Relaxed structures: Nb3Mo3SnGe

In Nb3Mo3SnGe, every Sn atom was replaced by Si, Ga or Pb. Each began in the structure of Nb3Mo3SnGe, and the atoms and the lattice relaxed within its symmetry.

Nb3Mo3SnGe (R3), relaxed in r2SCAN (our DFT code):
{"group": "R3", "cell": {"a": 7.228, "c": 8.871}, "sites": [["Ge", "3a", 0, 0, 0.2478], ["Mo", "9b", 0.085, 0.4167, 0.1639], ["Nb", "9b", 0.004, 0.7508, 0.9998], ["Sn", "3a", 0, 0, 0.7475]]}

Nb3Mo3SnGe (R3), relaxed in PBEsol (our DFT code):
{"group": "R3", "cell": {"a": 7.18, "c": 8.805}, "sites": [["Ge", "3a", 0, 0, 0.248], ["Mo", "9b", 0.0851, 0.4167, 0.1639], ["Nb", "9b", 0.0039, 0.7507, 0.9998], ["Sn", "3a", 0, 0, 0.7475]]}

Nb3Mo3SnGe (R3), relaxed in optB86b-vdW (VASP):
{"group": "R3", "cell": {"a": 7.239, "c": 8.878}, "sites": [["Ge", "3a", 0, 0, 0.2482], ["Mo", "9b", 0.085, 0.4171, 0.164], ["Nb", "9b", 0.0037, 0.7506, 0.9996], ["Sn", "3a", 0, 0, 0.7473]]}

Nb3Mo3SnGe (R3), relaxed in vdW-DF3-opt1 (Quantum ESPRESSO):
{"group": "R3", "cell": {"a": 7.198, "c": 8.829}, "sites": [["Ge", "3a", 0, 0, 0.2478], ["Mo", "9b", 0.0851, 0.4168, 0.1639], ["Nb", "9b", 0.004, 0.7507, 0.9998], ["Sn", "3a", 0, 0, 0.7475]]}

Nb3Mo3SnGe (R3), relaxed in r2SCAN+rVV10 (our DFT code):
{"group": "R3", "cell": {"a": 7.21, "c": 8.848}, "sites": [["Ge", "3a", 0, 0, 0.2479], ["Mo", "9b", 0.085, 0.4167, 0.1639], ["Nb", "9b", 0.0039, 0.7508, 0.9998], ["Sn", "3a", 0, 0, 0.7475]]}

Nb3Mo3SnGe (R3), relaxed in HSE06 (our DFT code):
{"group": "R3", "cell": {"a": 7.193, "c": 8.832}, "sites": [["Ge", "3a", 0, 0, 0.2478], ["Mo", "9b", 0.0848, 0.4164, 0.1639], ["Nb", "9b", 0.0039, 0.7509, 0.9998], ["Sn", "3a", 0, 0, 0.7475]]}

Nb3Mo3SnGe (R3), relaxed in HISS (our DFT code):
{"group": "R3", "cell": {"a": 7.173, "c": 8.815}, "sites": [["Ge", "3a", 0, 0, 0.2475], ["Mo", "9b", 0.0847, 0.4164, 0.1641], ["Nb", "9b", 0.0039, 0.751, 0.9997], ["Sn", "3a", 0, 0, 0.7476]]}

Nb3Mo3SnGe (R3), relaxed in WC (SIESTA):
{"group": "R3", "cell": {"a": 7.212, "c": 8.847}, "sites": [["Ge", "3a", 0, 0, 0.2476], ["Mo", "9b", 0.0852, 0.4169, 0.1639], ["Nb", "9b", 0.0041, 0.7507, 0.9998], ["Sn", "3a", 0, 0, 0.7477]]}

Nb3Mo3SiGe (R3), relaxed in PBEsol (our DFT code):
{"group": "R3", "cell": {"a": 7.037, "c": 8.628}, "sites": [["Ge", "3a", 0, 0, 0.2479], ["Mo", "9b", 0.0012, 0.2493, 0.4988], ["Nb", "9b", 0.082, 0.6673, 0.6646], ["Si", "3a", 0, 0, 0.7483]]}

Nb3Mo3SiGe (R3), relaxed in r2SCAN+rVV10 (our DFT code):
{"group": "R3", "cell": {"a": 7.065, "c": 8.668}, "sites": [["Ge", "3a", 0, 0, 0.2476], ["Mo", "9b", 0.0013, 0.2494, 0.4989], ["Nb", "9b", 0.0819, 0.6673, 0.6645], ["Si", "3a", 0, 0, 0.7486]]}

Nb3Mo3SiGe (R3), relaxed in HISS (our DFT code):
{"group": "R3", "cell": {"a": 7.031, "c": 8.638}, "sites": [["Ge", "3a", 0, 0, 0.247], ["Mo", "9b", 0.0012, 0.2496, 0.4988], ["Nb", "9b", 0.0818, 0.6673, 0.6645], ["Si", "3a", 0, 0, 0.7496]]}

Nb3Mo3GaGe (R3), relaxed in PBEsol (our DFT code):
{"group": "R3", "cell": {"a": 7.08, "c": 8.674}, "sites": [["Ga", "3a", 0, 0, 0.7479], ["Ge", "3a", 0, 0, 0.2478], ["Mo", "9b", 0.085, 0.4182, 0.1649], ["Nb", "9b", 0.0007, 0.7482, 0.9986]]}

Nb3Mo3GaGe (R3), relaxed in r2SCAN+rVV10 (our DFT code):
{"group": "R3", "cell": {"a": 7.111, "c": 8.711}, "sites": [["Ga", "3a", 0, 0, 0.7481], ["Ge", "3a", 0, 0, 0.2475], ["Mo", "9b", 0.0849, 0.4178, 0.1648], ["Nb", "9b", 0.0009, 0.7483, 0.9988]]}

Nb3Mo3GaGe (R3), relaxed in HISS (our DFT code):
{"group": "R3", "cell": {"a": 7.084, "c": 8.698}, "sites": [["Ga", "3a", 0, 0, 0.7492], ["Ge", "3a", 0, 0, 0.2464], ["Mo", "9b", 0.085, 0.417, 0.1646], ["Nb", "9b", 0.0014, 0.748, 0.999]]}

Nb3Mo3PbGe (R3), relaxed in PBEsol (our DFT code):
{"group": "R3", "cell": {"a": 7.219, "c": 8.856}, "sites": [["Ge", "3a", 0, 0, 0.2482], ["Mo", "9b", 0.0861, 0.4157, 0.1629], ["Nb", "9b", 0.005, 0.7513, 0.0007], ["Pb", "3a", 0, 0, 0.7476]]}

Nb3Mo3PbGe (R3), relaxed in optB86b-vdW (VASP):
{"group": "R3", "cell": {"a": 7.278, "c": 8.928}, "sites": [["Ge", "3a", 0, 0, 0.2484], ["Mo", "9b", 0.086, 0.4162, 0.1631], ["Nb", "9b", 0.0048, 0.7512, 0.0004], ["Pb", "3a", 0, 0, 0.7475]]}

Nb3Mo3PbGe (R3), relaxed in vdW-DF3-opt1 (Quantum ESPRESSO):
{"group": "R3", "cell": {"a": 7.237, "c": 8.881}, "sites": [["Ge", "3a", 0, 0, 0.2479], ["Mo", "9b", 0.0862, 0.4158, 0.1628], ["Nb", "9b", 0.0052, 0.7514, 0.0008], ["Pb", "3a", 0, 0, 0.7477]]}

Nb3Mo3PbGe (R3), relaxed in r2SCAN+rVV10 (our DFT code):
{"group": "R3", "cell": {"a": 7.248, "c": 8.898}, "sites": [["Ge", "3a", 0, 0, 0.2482], ["Mo", "9b", 0.0861, 0.4155, 0.1628], ["Nb", "9b", 0.0052, 0.7516, 0.0007], ["Pb", "3a", 0, 0, 0.7475]]}

Nb3Mo3PbGe (R3), relaxed in HSE06 (our DFT code):
{"group": "R3", "cell": {"a": 7.229, "c": 8.883}, "sites": [["Ge", "3a", 0, 0, 0.2485], ["Mo", "9b", 0.0859, 0.415, 0.1625], ["Nb", "9b", 0.0054, 0.7523, 0.0011], ["Pb", "3a", 0, 0, 0.7471]]}

Nb3Mo3PbGe (R3), relaxed in HISS (our DFT code):
{"group": "R3", "cell": {"a": 7.209, "c": 8.864}, "sites": [["Ge", "3a", 0, 0, 0.2484], ["Mo", "9b", 0.0858, 0.4146, 0.1627], ["Nb", "9b", 0.0056, 0.7524, 0.001], ["Pb", "3a", 0, 0, 0.7471]]}

Nb3Mo3PbGe (R3), relaxed in WC (SIESTA):
{"group": "R3", "cell": {"a": 7.253, "c": 8.901}, "sites": [["Ge", "3a", 0, 0, 0.2477], ["Mo", "9b", 0.0862, 0.4159, 0.1629], ["Nb", "9b", 0.0053, 0.7514, 0.0008], ["Pb", "3a", 0, 0, 0.7478]]}

Nb3Mo3GaGe (R3), held on the lattice of Nb3Mo3SnGe, relaxed in r2SCAN (our DFT code):
{"group": "R3", "cell": {"a": 7.228, "c": 8.87}, "sites": [["Ga", "3a", 0, 0, 0.7485], ["Ge", "3a", 0, 0, 0.247], ["Mo", "9b", 0.0852, 0.4181, 0.1648], ["Nb", "9b", 0.001, 0.7481, 0.9988]]}

Nb3Mo3GaGe (R3), held on the lattice of Nb3Mo3SnGe, relaxed in PBEsol (our DFT code):
{"group": "R3", "cell": {"a": 7.18, "c": 8.805}, "sites": [["Ga", "3a", 0, 0, 0.7481], ["Ge", "3a", 0, 0, 0.2475], ["Mo", "9b", 0.0853, 0.4183, 0.1649], ["Nb", "9b", 0.0009, 0.7482, 0.9987]]}

Nb3Mo3GaGe (R3), held on the lattice of Nb3Mo3SnGe, relaxed in r2SCAN+rVV10 (our DFT code):
{"group": "R3", "cell": {"a": 7.209, "c": 8.847}, "sites": [["Ga", "3a", 0, 0, 0.7484], ["Ge", "3a", 0, 0, 0.2471], ["Mo", "9b", 0.0852, 0.4178, 0.1647], ["Nb", "9b", 0.0013, 0.7482, 0.9989]]}

Nb3Mo3GaGe (R3), held on the lattice of Nb3Mo3SnGe, relaxed in HISS (our DFT code):
{"group": "R3", "cell": {"a": 7.173, "c": 8.815}, "sites": [["Ga", "3a", 0, 0, 0.7498], ["Ge", "3a", 0, 0, 0.2457], ["Mo", "9b", 0.0853, 0.417, 0.1644], ["Nb", "9b", 0.0016, 0.748, 0.9993]]}
